Relaxed structures: LuNiSb

In LuNiSb, a fraction x of the Lu atoms was replaced by Y. Every composition used one cell of 12 atoms with 4 of these sites, and the atoms and the lattice relaxed.

YLu3Ni4Sb4 (P-43m), relaxed in PBEsol (VASP):
{"group": "P-43m", "cell": {"a": 6.207}, "sites": [["Lu", "3d", 0, 0, 0.5], ["Ni", "4e", 0.2483, 0.2483, 0.2483], ["Sb", "1a", 0, 0, 0], ["Sb", "3c", 0, 0.5, 0.5], ["Y", "1b", 0.5, 0.5, 0.5]]}

YLu3Ni4Sb4 (P-43m), relaxed in LDA (GPAW):
{"group": "P-43m", "cell": {"a": 6.13}, "sites": [["Lu", "3d", 0, 0, 0.5], ["Ni", "4e", 0.2482, 0.2482, 0.2482], ["Sb", "1a", 0, 0, 0], ["Sb", "3c", 0, 0.5, 0.5], ["Y", "1b", 0.5, 0.5, 0.5]]}

YLuNi2Sb2 (P-4m2), relaxed in PBEsol (VASP):
{"group": "P-4m2", "cell": {"a": 4.405, "c": 6.229}, "sites": [["Lu", "1b", 0.5, 0.5, 0], ["Ni", "2g", 0, 0.5, 0.2464], ["Sb", "1a", 0, 0, 0], ["Sb", "1c", 0.5, 0.5, 0.5], ["Y", "1d", 0, 0, 0.5]]}

YLuNi2Sb2 (P-4m2), relaxed in LDA (GPAW):
{"group": "P-4m2", "cell": {"a": 4.351, "c": 6.154}, "sites": [["Lu", "1b", 0.5, 0.5, 0], ["Ni", "2g", 0, 0.5, 0.2461], ["Sb", "1a", 0, 0, 0], ["Sb", "1c", 0.5, 0.5, 0.5], ["Y", "1d", 0, 0, 0.5]]}

Y3LuNi4Sb4 (P-43m), relaxed in PBEsol (VASP):
{"group": "P-43m", "cell": {"a": 6.25}, "sites": [["Lu", "1a", 0, 0, 0], ["Ni", "4e", 0.2481, 0.2481, 0.7519], ["Sb", "1b", 0.5, 0.5, 0.5], ["Sb", "3d", 0, 0, 0.5], ["Y", "3c", 0, 0.5, 0.5]]}

Y3LuNi4Sb4 (P-43m), relaxed in LDA (GPAW):
{"group": "P-43m", "cell": {"a": 6.177}, "sites": [["Lu", "1a", 0, 0, 0], ["Ni", "4e", 0.2479, 0.2479, 0.7521], ["Sb", "1b", 0.5, 0.5, 0.5], ["Sb", "3d", 0, 0, 0.5], ["Y", "3c", 0, 0.5, 0.5]]}
